Crystal record: Mg5Ag6Al (Immm)

Mg5Ag6Al was derived from Mg5Ag6In (Immm) by replacing In by Al.

The geometry is from r2SCAN (our DFT code, 500 eV cutoff) under symmetry constraints. Values from the hybrid HSE06 (our DFT code) and PBEsol (our DFT code) follow a separate relaxation.

Computing times, on virtual CPUs of a shared Intel Xeon server
Method | k-points | One run
r2SCAN (our DFT code) | 7×7×7 | 3.4 min on 1 CPU
PBEsol (our DFT code) | 7×7×7 | 1.8 min on 1 CPU
MS0 (VASP) | 7×7×7 | not given
HSE06 (our DFT code) | 7×7×7 | 79 s on 16 CPUs
HISS (our DFT code) | 7×7×7 | 76 s on 16 CPUs
One run is the wall time to compute the 12-atom cell from scratch, at fixed geometry with those k-points, plus any analysis of its bands, orbitals and charges, which differs between methods.

HSE06 tends to make a metal's bands too wide and its moments too large, so a GGA is often nearer to measurement. The density of states is a broadened average over interpolated bands, and can be 20% or more from the value at the Fermi level itself.

The crystal is orthorhombic (Immm). Its primitive cell in extended XYZ format, in Å:
12
Lattice="-4.634 0 0 0 6.5301 0 2.317 -3.2651 -6.9871" pbc="T T T"
Mg 0 0 0
Mg -2.317 3.265 -2.405
Mg 0 0 -4.582
Mg 0 3.265 -4.668
Mg -2.317 0 -2.319
Ag -2.317 4.807 0
Ag -2.317 1.723 0
Ag -2.317 -1.586 -4.733
Ag 0 4.852 -2.254
Ag -2.317 1.586 -4.733
Ag 0 1.679 -2.254
Al 0 3.265 0

Property | Method and value
Formation energy (eV/atom) | r2SCAN gives −0.195, HSE06 gives −0.215, PBEsol gives −0.238
Volume per atom (Å³) | r2SCAN gives 17.62, HSE06 gives 17.98, PBEsol gives 17.32
Bulk modulus (GPa) | r2SCAN gives 76, PBEsol gives 78
Density of states within 0.4 eV of E_F (states/eV per atom) | r2SCAN gives 0.25, HSE06 gives 0.24, PBEsol gives 0.27
Shear modulus (GPa) | r2SCAN gives 34, PBEsol gives 33
Debye temperature from elasticity (K) | r2SCAN gives 299, PBEsol gives 295

It has no band gap in r2SCAN. It has none in HSE06 or HISS either.

At 0 K, PBEsol finds no imaginary vibration at the zone centre.